Relaxed structures: Ge3Si13

A uniaxial stress strained Ge3Si13 along [100]. Positive strain is tensile. Indices refer to the conventional cell of the ordered crystal (Cm). On the cubic axes of the simpler crystal in which Si and Ge aren't told apart, [100] is of the type <655>. The atoms and the rest of the lattice relaxed, so that the only stress is the imposed one.

Ge3Si13 (Cm), -2% uniaxial strain along [100], relaxed in PBE (GPAW):
{"group": "Cm", "cell": {"a": 25.113, "b": 3.923, "c": 6.783, "beta": 94.82}, "sites": [["Ge", "2a", 0.0301, 0, 0.3446], ["Ge", "2a", 0.1562, 0.5, 0.2226], ["Ge", "2a", 0.1892, 0, 0.0578], ["Si", "2a", 0.0317, 0.5, 0.8426], ["Si", "2a", 0.0608, 0.5, 0.1828], ["Si", "2a", 0.0625, 0, 0.6913], ["Si", "2a", 0.1563, 0, 0.7149], ["Si", "2a", 0.1874, 0.5, 0.5674], ["Si", "2a", 0.2814, 0.5, 0.5951], ["Si", "2a", 0.2847, 0, 0.0943], ["Si", "2a", 0.3116, 0, 0.4394], ["Si", "2a", 0.3136, 0.5, 0.9359], ["Si", "2a", 0.4054, 0, 0.4705], ["Si", "2a", 0.4074, 0.5, 0.9672], ["Si", "2a", 0.4343, 0.5, 0.3121], ["Si", "2a", 0.4376, 0, 0.8115]]}

Ge3Si13 (Cm), -1% uniaxial strain along [100], relaxed in PBE (GPAW):
{"group": "Cm", "cell": {"a": 25.369, "b": 3.915, "c": 6.773, "beta": 94.92}, "sites": [["Ge", "2a", 0.0299, 0, 0.3445], ["Ge", "2a", 0.1559, 0.5, 0.2224], ["Ge", "2a", 0.1894, 0, 0.058], ["Si", "2a", 0.0315, 0.5, 0.8425], ["Si", "2a", 0.061, 0.5, 0.1829], ["Si", "2a", 0.0627, 0, 0.6914], ["Si", "2a", 0.1561, 0, 0.7149], ["Si", "2a", 0.1876, 0.5, 0.5675], ["Si", "2a", 0.2812, 0.5, 0.595], ["Si", "2a", 0.2845, 0, 0.0942], ["Si", "2a", 0.3118, 0, 0.4395], ["Si", "2a", 0.3138, 0.5, 0.936], ["Si", "2a", 0.4052, 0, 0.4705], ["Si", "2a", 0.4071, 0.5, 0.967], ["Si", "2a", 0.4345, 0.5, 0.3122], ["Si", "2a", 0.4378, 0, 0.8116]]}

Ge3Si13 (Cm), +1% uniaxial strain along [100], relaxed in PBE (GPAW):
{"group": "Cm", "cell": {"a": 25.881, "b": 3.9, "c": 6.755, "beta": 95.13}, "sites": [["Ge", "2a", 0.0295, 0, 0.3443], ["Ge", "2a", 0.1555, 0.5, 0.2221], ["Ge", "2a", 0.1898, 0, 0.0584], ["Si", "2a", 0.0311, 0.5, 0.8422], ["Si", "2a", 0.0613, 0.5, 0.1831], ["Si", "2a", 0.0631, 0, 0.6916], ["Si", "2a", 0.1558, 0, 0.7148], ["Si", "2a", 0.1879, 0.5, 0.5676], ["Si", "2a", 0.2808, 0.5, 0.5947], ["Si", "2a", 0.2841, 0, 0.0939], ["Si", "2a", 0.3122, 0, 0.4398], ["Si", "2a", 0.3141, 0.5, 0.936], ["Si", "2a", 0.4049, 0, 0.4704], ["Si", "2a", 0.4067, 0.5, 0.9668], ["Si", "2a", 0.4349, 0.5, 0.3125], ["Si", "2a", 0.4381, 0, 0.8119]]}

Ge3Si13 (Cm), +2% uniaxial strain along [100], relaxed in PBE (GPAW):
{"group": "Cm", "cell": {"a": 26.138, "b": 3.893, "c": 6.747, "beta": 95.24}, "sites": [["Ge", "2a", 0.0293, 0, 0.3442], ["Ge", "2a", 0.1554, 0.5, 0.2219], ["Ge", "2a", 0.1899, 0, 0.0586], ["Si", "2a", 0.031, 0.5, 0.8421], ["Si", "2a", 0.0614, 0.5, 0.1832], ["Si", "2a", 0.0633, 0, 0.6917], ["Si", "2a", 0.1557, 0, 0.7147], ["Si", "2a", 0.1881, 0.5, 0.5677], ["Si", "2a", 0.2807, 0.5, 0.5945], ["Si", "2a", 0.284, 0, 0.0937], ["Si", "2a", 0.3124, 0, 0.4399], ["Si", "2a", 0.3143, 0.5, 0.9361], ["Si", "2a", 0.4047, 0, 0.4703], ["Si", "2a", 0.4066, 0.5, 0.9666], ["Si", "2a", 0.435, 0.5, 0.3126], ["Si", "2a", 0.4383, 0, 0.812]]}

Ge3Si13 (Cm), +2% uniaxial strain along [100], other dimensions held, relaxed in PBE (GPAW):
{"group": "Cm", "cell": {"a": 26.138, "b": 3.907, "c": 6.768, "beta": 95.14}, "sites": [["Ge", "2a", 0.0294, 0, 0.3442], ["Ge", "2a", 0.1554, 0.5, 0.222], ["Ge", "2a", 0.1898, 0, 0.0585], ["Si", "2a", 0.031, 0.5, 0.8422], ["Si", "2a", 0.0614, 0.5, 0.1832], ["Si", "2a", 0.0632, 0, 0.6917], ["Si", "2a", 0.1557, 0, 0.7148], ["Si", "2a", 0.188, 0.5, 0.5677], ["Si", "2a", 0.2807, 0.5, 0.5946], ["Si", "2a", 0.284, 0, 0.0938], ["Si", "2a", 0.3123, 0, 0.4398], ["Si", "2a", 0.3142, 0.5, 0.9361], ["Si", "2a", 0.4048, 0, 0.4703], ["Si", "2a", 0.4066, 0.5, 0.9667], ["Si", "2a", 0.435, 0.5, 0.3126], ["Si", "2a", 0.4382, 0, 0.812]]}
